Crystal record: Rb5Li3O4 (P-43m)

This crystal was derived from Li2O (Fm-3m) by replacing 62.5% of the Li by Rb in an ordered pattern.

How was it computed?
The geometry is from HSE06 (VASP, 520 eV cutoff) under symmetry constraints. Values from r2SCAN (VASP) and the machine-learned potential MACE-MPA-0 follow a separate relaxation.

Computing times, on virtual CPUs of a shared Intel Xeon server
Method | k-points | One run
HSE06 (VASP) | 3×3×3 | 8.2 min on 8 CPUs
r2SCAN (VASP) | 4×4×4 | 3.7 min on 1 CPU
r2SCAN+rVV10 (VASP) | 4×4×4 | 6.1 min on 1 CPU
MGGAC (VASP) | 4×4×4 | 3.9 min on 1 CPU
DD-RSH-CAM (VASP) | 2×2×2 | 8.8 min on 1 CPU
MACE-MPA-0 | n/a | under 1 s on 1 CPU
One run is the wall time to compute the 12-atom cell from scratch, at fixed geometry with those k-points, plus any analysis of its bands, orbitals and charges, which differs between methods. One run of DD-RSH-CAM (VASP) leaves out the run for its permittivity. Semilocal runs correct the energies, forces and stresses of HSE06 (VASP) for a coarse k-mesh, and a single run's time leaves them out.

A machine-learned potential finds that this structure, once disturbed, distorts and gains at least 337 meV per atom. The HSE06 k-mesh is coarse, which can put its gap about 0.05 eV off.

Where are the atoms?
The crystal is cubic (P-43m). Its primitive cell in extended XYZ format, in Å:
12
Lattice="0 0 6.2906 6.2906 0 0 0 6.2906 0" pbc="T T T"
Rb 1.573 1.573 1.573
Rb 4.718 4.718 1.573
Rb 1.573 4.718 4.718
Rb 4.718 1.573 4.718
Rb 4.718 4.718 4.718
Li 1.573 1.573 4.718
Li 4.718 1.573 1.573
Li 1.573 4.718 1.573
O 0.054 0.054 0.054
O 3.091 3.091 0.054
O 0.054 3.091 3.091
O 3.091 0.054 3.091

What is known of its stability?
At 0 K, PBEsol in the program VASP finds it unstable, with imaginary vibration at the zone centre (down to 200i cm⁻¹).

What does the calculation predict?
Band gap (eV): HSE06 gives 2.82, r2SCAN gives 1.98
Formation energy (eV/atom): HSE06 gives −0.827, r2SCAN gives −1.000, MACE-MPA-0 gives −0.955
Volume per atom (Å³): HSE06 gives 20.74, r2SCAN gives 20.75, MACE-MPA-0 gives 21.42
Harmonic-mean electron mass (m_e): r2SCAN gives 0.432

In HSE06 the gap is direct in this ordered cell; the valence edge is mainly O p; the conduction edge is mainly Rb s and Li s. The hybrid DD-RSH-CAM in the program VASP disagrees on the band gap, giving 4.17 eV.